Relaxed structures: BiNbO4

In BiNbO4, every Nb atom was replaced by V, Sb or Ta. Each began in the structure of BiNbO4, and the atoms and the lattice relaxed within its symmetry.

BiNbO4 (Cmmm), unstable to distortion according to a learned potential, relaxed in PBE (VASP):
{"group": "Cmmm", "cell": {"a": 7.239, "b": 7.362, "c": 3.255}, "sites": [["Bi", "2a", 0, 0, 0], ["Nb", "2c", 0, 0.5, 0.5], ["O", "4h", 0.2306, 0, 0.5], ["O", "4i", 0, 0.327, 0]]}

BiVO4 (Cmmm), unstable to distortion according to a learned potential, relaxed in PBE (VASP):
{"group": "Cmmm", "cell": {"a": 7.04, "b": 7.133, "c": 3.139}, "sites": [["Bi", "2a", 0, 0, 0], ["O", "4h", 0.2404, 0, 0.5], ["O", "4i", 0, 0.3289, 0], ["V", "2c", 0, 0.5, 0.5]]}

BiVO4 (Cmmm), held on the lattice of BiNbO4, relaxed in PBE (VASP):
{"group": "Cmmm", "cell": {"a": 7.239, "b": 7.361, "c": 3.255}, "sites": [["Bi", "2a", 0, 0, 0], ["O", "4h", 0.2423, 0, 0.5], ["O", "4i", 0, 0.3335, 0], ["V", "2c", 0, 0.5, 0.5]]}
